Relaxed structures: UOs2

Films of UOs2 with (10-10) faces were cut to different thicknesses. Each has the bulk's composition, and bare surfaces. The in-plane lattice was held at the bulk's, and all atoms relaxed.

UOs2 (P63/mmc), relaxed in r2SCAN+rVV10:
{"group": "P6_3/mmc", "cell": {"a": 5.414, "c": 8.126}, "sites": [["Os", "2a", 0, 0, 0], ["Os", "6h", 0.1723, 0.3447, 0.75], ["U", "4f", "1/3", "2/3", 0.0904]]}

The (10-10) surface of UOs2 (P63/mmc), 14.0 Å film, relaxed in r2SCAN+rVV10:
36
Lattice="5.414 0 0 0 8.1253 0 0 0 25.5504" pbc="T T F"
U 0 0.789 6.551
Os 2.707 2.031 6.555
U 0 3.274 6.551
Os 1.204 6.094 7.3
Os 4.21 6.094 7.3
Os 2.707 4.098 8.043
Os 2.707 8.09 8.043
Os 1.313 2.031 8.898
Os 4.101 2.031 8.898
U 0 4.764 9.666
Os 2.707 6.094 9.677
U 0 7.424 9.666
U 2.707 0.739 11.218
Os 0 2.031 11.172
U 2.707 3.324 11.218
Os 1.4 6.094 11.953
Os 4.014 6.094 11.953
Os 0 0 12.775
Os 0 4.063 12.775
Os 1.4 2.031 13.597
Os 4.014 2.031 13.597
U 2.707 4.802 14.332
U 2.707 7.386 14.332
Os 0 6.094 14.378
U 0 0.701 15.885
Os 2.707 2.031 15.874
U 0 3.362 15.885
Os 1.313 6.094 16.653
Os 4.101 6.094 16.653
Os 2.707 0.036 17.508
Os 2.707 4.027 17.508
Os 1.204 2.031 18.25
Os 4.21 2.031 18.25
U 0 4.852 19
Os 2.707 6.094 18.995
U 0 7.336 19
